Relaxed structures: Pb2HfTiO6

In Pb2HfTiO6, every Ti atom was replaced by Zr, Ru or Sn. Each began in the structure of Pb2HfTiO6, and the atoms and the lattice relaxed within its symmetry.

Pb2HfZrO6 (I4/m), held on the lattice of Pb2HfTiO6, relaxed in PBEsol (VASP):
{"group": "I4/m", "cell": {"a": 5.638, "c": 8.076}, "sites": [["Hf", "2a", 0, 0, 0], ["O", "4e", 0, 0, 0.249], ["O", "8h", 0.1912, 0.3063, 0], ["Pb", "4d", 0, 0.5, 0.25], ["Zr", "2b", 0, 0, 0.5]]}
